Relaxed structures: BPS4

Films of BPS4 with (100) faces were cut to different thicknesses. Each has the bulk's composition, and bare surfaces. The in-plane lattice was held at the bulk's, and all atoms relaxed.

BPS4 (I-4), relaxed in r2SCAN (VASP):
{"group": "I-4", "cell": {"a": 5.337, "c": 8.027}, "sites": [["B", "2d", 0, 0.5, 0.75], ["P", "2a", 0, 0, 0], ["S", "8g", 0.2051, 0.7363, 0.8707]]}

The (100) surface of BPS4 (I-4), 5.3 Å film, relaxed in r2SCAN (VASP):
12
Lattice="8.0232 0 0 0 5.3389 0 0 0 18.1178" pbc="T T F"
S 1.2 0.005 7.374
P 3.427 2.54 7.391
S 5.549 2.58 7.475
S 3.249 0.37 7.562
B 1.987 4.812 8.946
S 6.652 4.925 8.863
B 5.998 3.197 9.171
S 2.641 3.083 9.255
S 1.537 0.089 10.643
S 7.261 2.299 10.556
P 7.439 0.129 10.727
S 5.212 2.664 10.743

The (100) surface of BPS4 (I-4), 5.3 Å film, relaxed in PBEsol (GPAW):
12
Lattice="7.9604 0 0 0 5.2827 0 0 0 18.1178" pbc="T T F"
P 3.381 2.504 7.425
S 5.517 2.542 7.401
S 1.094 5.233 7.506
S 3.215 0.312 7.612
S 6.661 4.891 8.769
B 2.023 4.78 9.024
B 6.003 3.144 9.094
S 2.681 3.033 9.349
S 7.196 2.329 10.506
S 5.074 2.691 10.612
S 1.536 0.099 10.716
P 7.362 0.137 10.692

The (100) surface of BPS4 (I-4), 7.9 Å film, relaxed in r2SCAN (VASP):
18
Lattice="8.0232 0 0 0 5.3389 0 0 0 20.7593" pbc="T T F"
S 1.704 0.487 5.96
S 3.515 0.853 6.863
P 4.038 2.928 7.699
B 1.977 0.024 7.766
S 2.304 3.704 8.544
S 0.902 1.095 8.946
S 4.833 1.648 9.184
S 6.89 3.931 9.29
P 7.942 0 10.38
B 5.924 2.669 10.38
S 6.89 1.408 11.469
S 4.833 3.691 11.576
S 0.902 4.244 11.813
S 2.304 1.635 12.216
B 1.977 5.314 12.994
P 4.038 2.411 13.06
S 3.515 4.486 13.897
S 1.704 4.852 14.799

The (100) surface of BPS4 (I-4), 7.9 Å film, relaxed in PBEsol (GPAW):
18
Lattice="7.9604 0 0 0 5.2827 0 0 0 20.7593" pbc="T T F"
S 1.702 0.626 5.947
S 3.535 0.9 6.875
B 1.961 0.111 7.743
P 4.025 2.962 7.727
S 2.193 3.683 8.451
S 0.918 1.161 8.962
S 4.766 1.629 9.209
S 6.836 3.885 9.269
P 7.912 0 10.38
B 5.891 2.641 10.38
S 6.836 1.397 11.49
S 4.766 3.654 11.55
S 0.918 4.122 11.798
S 2.193 1.6 12.308
P 4.025 2.321 13.032
B 1.961 5.172 13.017
S 3.535 4.383 13.884
S 1.702 4.657 14.813

The (100) surface of BPS4 (I-4), 10.6 Å film, relaxed in r2SCAN (VASP):
24
Lattice="8.0232 0 0 0 5.3389 0 0 0 23.4008" pbc="T T F"
S 1.752 0.572 5.911
S 3.56 0.883 6.831
B 1.997 0.057 7.706
P 4.066 2.951 7.668
S 2.28 3.702 8.428
S 0.925 1.094 8.913
S 4.819 1.689 9.191
S 6.887 3.933 9.253
P 7.97 5.319 10.346
B 5.947 2.674 10.364
S 6.936 1.404 11.43
S 5.012 3.785 11.666
S 1 4.224 11.734
S 2.924 1.266 11.971
B 1.936 5.335 13.037
P 3.958 2.689 13.055
S 2.876 4.075 14.148
S 0.807 0.98 14.21
S 4.936 1.576 14.488
S 6.292 4.306 14.973
B 6.009 2.612 15.695
P 0.054 5.057 15.732
S 7.572 1.786 16.569
S 5.763 2.097 17.49

The (100) surface of BPS4 (I-4), 10.6 Å film, relaxed in PBEsol (GPAW):
24
Lattice="7.9604 0 0 0 5.2827 0 0 0 23.4008" pbc="T T F"
S 1.784 0.75 5.876
S 3.591 0.957 6.863
B 1.975 0.166 7.66
P 4.04 3.014 7.725
S 2.132 3.694 8.277
S 0.915 1.173 8.892
S 6.81 3.901 9.234
S 4.704 1.713 9.271
P 7.937 5.274 10.323
B 5.908 2.668 10.392
S 6.902 1.407 11.448
S 5.047 3.787 11.727
S 1.066 4.138 11.674
S 2.922 1.234 11.953
B 1.927 5.256 13.008
P 3.957 2.65 13.077
S 0.724 0.928 14.13
S 2.83 4.023 14.167
S 4.895 1.468 14.508
S 6.112 4.23 15.123
B 5.955 2.475 15.741
P 0.059 4.91 15.676
S 7.571 1.685 16.538
S 5.764 1.891 17.525

The (100) surface of BPS4 (I-4), 13.2 Å film, relaxed in r2SCAN (VASP):
30
Lattice="8.0232 0 0 0 5.3389 0 0 0 26.0423" pbc="T T F"
S 1.765 0.529 5.907
S 3.57 0.871 6.825
B 2.015 0.042 7.709
P 4.081 2.945 7.659
S 2.321 3.707 8.466
S 0.938 1.092 8.9
S 4.851 1.679 9.169
S 6.906 3.933 9.242
P 7.976 5.326 10.334
B 5.96 2.676 10.353
S 6.95 1.407 11.422
S 5.006 3.778 11.636
S 0.98 4.24 11.752
S 2.903 1.264 11.928
B 1.943 0 13.021
P 3.954 2.669 13.021
S 2.903 4.075 14.114
S 0.98 1.099 14.291
S 5.006 1.561 14.406
S 6.95 3.932 14.62
P 7.976 0.013 15.708
B 5.96 2.663 15.689
S 6.906 1.406 16.801
S 4.851 3.66 16.874
S 0.938 4.247 17.142
S 2.321 1.632 17.577
B 2.015 5.297 18.333
P 4.081 2.394 18.383
S 3.57 4.468 19.217
S 1.765 4.81 20.135

The (100) surface of BPS4 (I-4), 13.2 Å film, relaxed in PBEsol (GPAW):
30
Lattice="7.9604 0 0 0 5.2827 0 0 0 26.0423" pbc="T T F"
S 1.778 0.67 5.903
S 3.591 0.923 6.87
B 1.993 0.132 7.699
P 4.056 2.988 7.723
S 2.191 3.689 8.38
S 0.937 1.159 8.917
S 4.757 1.678 9.243
S 6.84 3.893 9.234
P 7.931 5.278 10.342
B 5.92 2.664 10.384
S 6.903 1.412 11.46
S 5.001 3.788 11.658
S 0.994 4.164 11.763
S 2.878 1.241 11.903
B 1.934 0 13.021
P 3.936 2.641 13.021
S 2.878 4.042 14.139
S 0.994 1.119 14.28
S 5.001 1.495 14.384
S 6.903 3.871 14.582
P 7.931 0.004 15.7
B 5.92 2.619 15.658
S 6.84 1.39 16.808
S 4.757 3.604 16.8
S 0.937 4.123 17.125
S 2.191 1.594 17.662
P 4.056 2.295 18.32
B 1.993 5.151 18.344
S 3.591 4.36 19.173
S 1.778 4.612 20.139
